Computed properties of Sn2S2TeSe (Pmc21)

This crystal was modelled from SnSSe (Pmn21) by rearranging the S and Se atoms into a pattern of space group Pmc21, then replacing 50% of the Se by Te in an ordered pattern.

How was it computed?
Structure relaxed by r2SCAN+D3(BJ) in the program VASP. Also run on that structure: TASK (VASP). Relaxed separately: rev-vdW-DF2 (VASP).

Computing times, on virtual CPUs of a shared Intel Xeon server
Method | k-points | One run
r2SCAN+D3(BJ) (VASP) | 8×5×3 | 3.7 min on 4 CPUs
rev-vdW-DF2 (VASP) | 8×5×3 | 2.1 min on 8 CPUs
r2SCAN (VASP) | 8×5×3 | 4.2 min on 4 CPUs
TASK (VASP) | 8×5×3 | 12 min on 4 CPUs
HSE06+D3(BJ) (VASP) | 8×6×4 | 1.7 h on 16 CPUs
One run is the wall time to compute the 12-atom cell from scratch, at fixed geometry with those k-points, plus any analysis of its bands, orbitals and charges, which differs between methods. HSE06+D3(BJ) (VASP) takes its exact exchange from every second k-point along each axis.

Spin-orbit coupling is left out of the properties listed below, though the crystal holds Te. The formation energy's elemental references include the S8 molecule. Optical values are for the mean permittivity over polarisations, from direct transitions, broadened by 0.1 eV or more, and lack excitons, local fields and phonons. They have a k-mesh of their own, which can leave them a few per cent off. The onset of absorption is not the band gap. In tests on known crystals, it was typically 23% too low in PBEsol and 8% too low in r2SCAN. They have a k-mesh of their own (12×8×4), which can leave them a few per cent off. Free electrons have Gaussian fillings of 0.2 eV here, and an assumed damping of 0.1 eV. In tests on transparent crystals, the index at 589 nm was typically 11% too high in PBEsol and 6% too high in r2SCAN. In tests on known metals, the reflectance of orange or red light was typically 5 points off, but up to 30 in coloured ones such as copper and gold. TASK is a meta-GGA for band gaps, whose exchange depends strongly on the kinetic energy density, with LDA correlation.

What does the calculation predict?
Property | r2SCAN+D3(BJ) | rev-vdW-DF2 | TASK
Band gap (eV) | 0.00 | 0.00 | 0.16
Formation energy (eV/atom) | −0.397 | −0.331 | n/a
Volume per atom (Å³) | 26.51 | 26.37 | n/a
Onset of strong absorption (10 per μm), in eV | n/a | n/a | 2.24
Reflectance at 589 nm (%) | 32.4 | 34.5 | 27.9

It has no band gap in r2SCAN+D3(BJ).

What is known of its stability?
Its r2SCAN+D3(BJ) energy of mixing from SnSSe and SnSTe in the Pmc21 structure is +13 meV/atom.

Where are the atoms?
The crystal is orthorhombic (Pmc21). Its primitive cell in POSCAR format:
Sn2S2TeSe
1.0
3.8265 0 0
0 6.5674 0
0 0 12.6567
S Te Se Sn
4 2 2 4
Direct
0 0.1069 0.6012
0 0.7394 0.8786
0 0.4014 0.1012
0 0.769 0.3786
0.5 0.9049 0.1355
0.5 0.6034 0.6355
0.5 0.272 0.3635
0.5 0.2363 0.8635
0 0.0732 0.9898
0.5 0.9403 0.4909
0 0.4351 0.4898
0.5 0.5681 0.9909